Crystal record: BaMgAuSiGe (C2221)

BaMgAuSiGe was derived from SrMgAuSi2 (I-4m2) by replacing Sr by Ba, then replacing 50% of the Si by Ge in an ordered pattern.

Structure relaxed by r2SCAN in the program VASP. Relaxed separately: PBEsol (GPAW) and the machine-learned potential PET-MAD-S 1.6.

Computing times, on virtual CPUs of a shared AMD EPYC server
Method | k-points | One run
r2SCAN (VASP) | 6×6×5 | not given
r2SCAN (GPAW) | 6×6×5 | 3.6 min on 6 CPUs
PBEsol (GPAW) | 6×6×5 | 3 min on 2 CPUs
MS2 (VASP) | 6×6×5 | not given
OFR2 (VASP) | 6×6×5 | not given
HSE06 (VASP) | 6×6×6 | not given
PET-MAD-S 1.6 | n/a | under 1 s on 1 CPU
One run is the wall time to compute the 10-atom cell from scratch, at fixed geometry with those k-points, plus any analysis of its bands, orbitals and charges, which differs between methods. HSE06 (VASP) takes its exact exchange from every second k-point along each axis.

The density of states is a broadened average over interpolated bands, and can be 20% or more from the value at the Fermi level itself.

Property | Method and value
Formation energy (eV/atom) | r2SCAN gives −0.543, PBEsol gives −0.533, PET-MAD-S 1.6 gives −0.560
Volume per atom (Å³) | r2SCAN gives 22.60, PBEsol gives 22.08, PET-MAD-S 1.6 gives 22.58
Bulk modulus (GPa) | PET-MAD-S 1.6 gives 60
Density of states within 0.4 eV of E_F (states/eV per atom) | r2SCAN gives 0.27, PBEsol gives 0.28

It has no band gap in r2SCAN. It has none in HSE06 either.

At 0 K, PET-MAD-S 1.6 finds no imaginary vibration in a supercell of 80 atoms. Its r2SCAN energy of mixing from BaMgAuSi2 and BaMgAuGe2 in the I-4m2 structure is −4 meV/atom.

The crystal is orthorhombic (C2221). Its primitive cell in POSCAR format:
BaMgAuSiGe
1.0
-2.2694 -2.2694 -5.5016
2.2694 2.2694 -5.5016
4.5251 -4.5251 0
Mg Si Ge Ba Au
2 2 2 2 2
Direct
0.5025 0.9975 0.25
0.9975 0.5025 0.75
0.6136 0.6136 0
0.8864 0.8864 0.5
0.1134 0.1134 0.5
0.3866 0.3866 0
0.0034 0.0034 0
0.4966 0.4966 0.5
0.9669 0.5331 0.25
0.5331 0.9669 0.75